Relaxed structures: Mn2FeAl3

Films of Mn2FeAl3 with (101) faces were cut to different thicknesses. Each has the bulk's composition, and bare surfaces. Indices refer to the conventional cell of the ordered crystal (P4/mmm). On the cubic axes of the simpler crystal in which Mn and Fe aren't told apart, (101) is of the type {310}. The in-plane lattice was held at the bulk's, and all atoms relaxed.

The (101) surface of Mn2FeAl3 (P4/mmm), 5.4 Å film, spin-polarized, relaxed in PBEsol:
12
Lattice="9.5029 0 0 0 2.8338 0 0 0 17.5892" pbc="T T F"
Mn 6.323 0 6.358
Al 0.906 1.417 6.615
Al 4.223 1.417 7.158
Fe 8.556 0 7.424
Mn 2.307 0 8.244
Al 6.775 1.417 8.435
Al 0.196 1.417 9.154
Mn 4.665 0 9.345
Fe 7.918 0 10.165
Al 2.748 1.417 10.431
Al 6.066 1.417 10.974
Mn 0.648 0 11.231

The (101) surface of Mn2FeAl3 (P4/mmm), 8.1 Å film, spin-polarized, relaxed in PBEsol:
18
Lattice="9.5029 0 0 0 2.8338 0 0 0 20.2939" pbc="T T F"
Mn 6.037 0 6.501
Al 0.909 1.417 6.599
Fe 8.563 0 7.319
Al 3.975 1.417 7.296
Mn 2.072 0 8.315
Al 6.885 1.417 8.449
Al 0.057 1.417 9.178
Mn 4.939 0 9.296
Fe 7.815 0 10.147
Al 3.064 1.417 10.147
Mn 1.188 0 10.998
Al 6.07 1.417 11.116
Al 8.745 1.417 11.845
Mn 4.055 0 11.979
Fe 7.067 0 12.975
Al 2.152 1.417 12.998
Al 5.218 1.417 13.695
Mn 0.09 0 13.793

The (101) surface of Mn2FeAl3 (P4/mmm), 10.8 Å film, spin-polarized, relaxed in PBEsol:
24
Lattice="9.5029 0 0 0 2.8338 0 0 0 22.9986" pbc="T T F"
Mn 6.007 0 6.565
Al 0.91 1.417 6.597
Fe 8.578 0 7.331
Al 3.928 1.417 7.278
Mn 2.056 0 8.323
Al 6.918 1.417 8.464
Mn 4.938 0 9.25
Al 0.074 1.417 9.19
Al 3.052 1.417 10.147
Fe 7.856 0 10.154
Mn 1.148 0 11.032
Al 6.082 1.417 11.073
Al 8.704 1.417 11.925
Mn 4.136 0 11.967
Fe 6.93 0 12.845
Al 2.231 1.417 12.852
Mn 0.346 0 13.749
Al 5.209 1.417 13.808
Al 7.869 1.417 14.534
Mn 3.227 0 14.675
Fe 6.208 0 15.668
Al 1.356 1.417 15.72
Mn 8.779 0 16.434
Al 4.373 1.417 16.402
